Relaxed structures: WSnS2Te2

In WSnS2Te2, one Te atom in 12 (9-fold site) was replaced by As or Sb. All runs used one cell of 36 atoms, in which the atoms and the lattice relaxed.

WSnS2Te2 (Cm), relaxed in r2SCAN+rVV10:
{"group": "Cm", "cell": {"a": 13.146, "b": 3.428, "c": 6.854, "beta": 102.59}, "sites": [["S", "2a", 0.1225, 0, 0.7672], ["S", "2a", 0.1244, 0.5, 0.1822], ["Sn", "2a", 0.0193, 0.5, 0.4892], ["Te", "2a", 0.3565, 0.5, 0.6474], ["Te", "2a", 0.3696, 0, 0.0897], ["W", "2a", 0.0139, 0, 0.993]]}

WSnS2Te2 (Cm), relaxed in rVV10:
{"group": "Cm", "cell": {"a": 13.09, "b": 3.502, "c": 7.189, "beta": 104.43}, "sites": [["S", "2a", 0.1237, 0, 0.778], ["S", "2a", 0.1298, 0.5, 0.1821], ["Sn", "2a", 0.0112, 0.5, 0.4869], ["Te", "2a", 0.3508, 0.5, 0.6496], ["Te", "2a", 0.3697, 0, 0.0781], ["W", "2a", 0.0209, 0, 0.9939]]}

As substituting for Te (9-fold site) in WSnS2Te2 (Cm), 1 in 12, relaxed in r2SCAN+rVV10 (doubtful: the cells may differ in a second way, such as a distortion that only some of them made, so their differences needn't come from the stated change):
36
Lattice="5.4907 5.119 6.2897 -5.4907 5.119 -6.2897 -7.8103 -5.119 7.1313" pbc="T T T"
Te -3.815 5.392 -3.987
Sn -6.192 3.404 -2.854
S -1.473 1.706 -1.041
S -1.39 5.082 -0.998
S -1.39 8.569 -0.998
S -8.066 3.404 -0.853
Te -4.87 3.466 -0.159
W -0.087 0.081 0.101
W -0.087 3.332 0.101
W -0.128 6.825 0.105
W -6.93 1.706 0.433
S -1.825 6.825 1.749
S -1.749 0.027 1.801
S -1.749 3.386 1.801
S -8.605 1.706 1.982
Te 1.675 3.14 2.303
Te 1.561 6.825 2.265
Te -5.139 5.379 2.521
Te -5.268 1.706 2.649
Sn -0.701 5.128 3.435
Sn -0.981 1.706 3.652
Sn -7.532 0.011 3.886
Sn -7.532 3.401 3.886
S -2.575 5.128 5.437
S -2.82 1.706 5.452
As 0.413 1.706 5.96
Te 0.62 5.065 6.131
Te -5.972 -3.413 6.228
Te -5.96 -0.035 6.45
Te -5.96 3.447 6.45
W -1.451 0.074 6.665
W -1.451 3.338 6.665
S -3.068 -0.005 8.294
S -3.068 3.418 8.294
Te 0.352 3.153 8.811
Sn -2.271 1.706 10.173

As substituting for Te (9-fold site) in WSnS2Te2 (Cm), 1 in 12, relaxed in rVV10:
36
Lattice="5.3101 5.2257 6.466 -5.3101 5.2257 -6.466 -7.8247 -5.2257 7.568" pbc="T T T"
Te -3.681 5.256 -4.143
Sn -5.985 3.493 -2.86
S -1.474 5.205 -1.052
S -1.474 8.73 -1.052
S -1.545 1.742 -1.032
S -8.01 3.49 -0.742
Te -4.791 3.532 -0.02
W -0.236 0.007 0.128
W -0.236 3.477 0.128
W -0.224 6.968 0.094
W -6.929 1.742 0.556
S -1.811 0.046 1.847
S -1.811 3.438 1.847
S -1.826 6.968 1.771
S -8.551 1.742 2.137
Te 1.629 3.454 2.323
Te 1.615 6.968 2.307
Te -5.041 5.482 2.751
Te -5.185 1.742 2.852
Sn -0.675 5.216 3.606
Sn -0.684 1.742 3.786
Sn -7.414 0.007 4.178
Sn -7.414 3.476 4.178
S -2.792 1.742 5.624
S -2.7 5.219 5.724
As 0.428 1.742 6.433
Te 0.519 5.178 6.446
Te -6.063 -3.484 6.796
Te -6.007 -0.014 6.856
Te -6.007 3.497 6.856
W -1.575 0.107 6.973
W -1.575 3.377 6.973
S -3.144 0.016 8.599
S -3.144 3.468 8.599
Te 0.269 3.228 9.217
Sn -2.411 1.742 10.704

Sb substituting for Te (9-fold site) in WSnS2Te2 (Cm), 1 in 12, relaxed in r2SCAN+rVV10:
36
Lattice="5.408 5.0336 6.4622 -5.408 5.0336 -6.4622 -8.0613 -5.0336 7.6326" pbc="T T T"
Te -3.736 4.699 -4.175
Sn -6.003 3.404 -2.809
S -8.033 3.336 -1.08
S -1.466 1.678 -0.737
S -1.618 5.034 -0.717
S -1.618 8.389 -0.717
Te -4.82 3.338 -0.151
W -0.052 6.712 0.088
W -0.117 -0.052 0.187
W -0.117 3.408 0.187
W -7.197 1.678 0.53
S -8.98 1.678 1.722
S -1.791 -0.041 2.007
S -1.791 3.397 2.007
S -1.497 6.712 2.028
Te 1.672 3.69 2.287
Te -5.414 -1.475 2.877
Te -5.783 1.678 2.938
Te -5.414 4.831 2.877
Sn -0.528 1.678 3.381
Sn -0.595 4.985 3.653
Sn -8.41 0.158 4.604
Sn -8.41 3.198 4.604
S -2.626 5.053 5.382
S -2.3 1.678 5.691
Te 0.588 5.051 6.311
Te -6.319 -0.029 6.613
Te -6.319 3.385 6.613
Te -6.32 -3.356 6.784
W -1.672 -0.247 7.048
W -1.672 3.603 7.048
Sb 0.502 1.678 7.172
S -3.313 -0.07 8.48
S -3.313 3.426 8.48
Te -6.136 1.678 9.824
Sn -2.106 1.678 10.457

Sb substituting for Te (9-fold site) in WSnS2Te2 (Cm), 1 in 12, relaxed in rVV10:
36
Lattice="5.3238 5.1161 6.5652 -5.3238 5.1161 -6.5652 -8.1439 -5.1161 7.9284" pbc="T T T"
Te -3.657 4.836 -4.265
Sn -5.943 3.414 -2.8
S -8.039 3.388 -0.958
S -1.509 1.705 -0.861
S -1.684 5.103 -0.829
S -1.684 8.54 -0.829
Te -4.757 3.398 -0.02
W -0.156 6.821 0.077
W -0.229 -0.048 0.177
W -0.229 3.458 0.177
W -7.143 1.705 0.638
S -8.898 1.705 1.922
S -1.838 -0.03 2.003
S -1.838 3.44 2.003
S -1.613 6.821 1.958
Te 1.667 3.691 2.3
Te -5.363 -1.503 3.055
Te -5.704 1.705 3.138
Te -5.363 4.913 3.054
Sn -0.588 1.705 3.523
Sn -0.619 5.113 3.765
Sn -8.432 0.138 4.742
Sn -8.432 3.273 4.742
S -2.715 5.139 5.607
S -2.371 1.705 5.901
Te 0.567 5.129 6.546
Te -6.422 -0.028 6.937
Te -6.422 3.439 6.937
Te -6.404 -3.411 7.147
W -1.745 -0.252 7.268
W -1.745 3.663 7.268
Sb 0.484 1.705 7.385
S -3.396 -0.056 8.723
S -3.396 3.466 8.723
Te -6.283 1.705 10.148
Sn -2.148 1.705 10.834
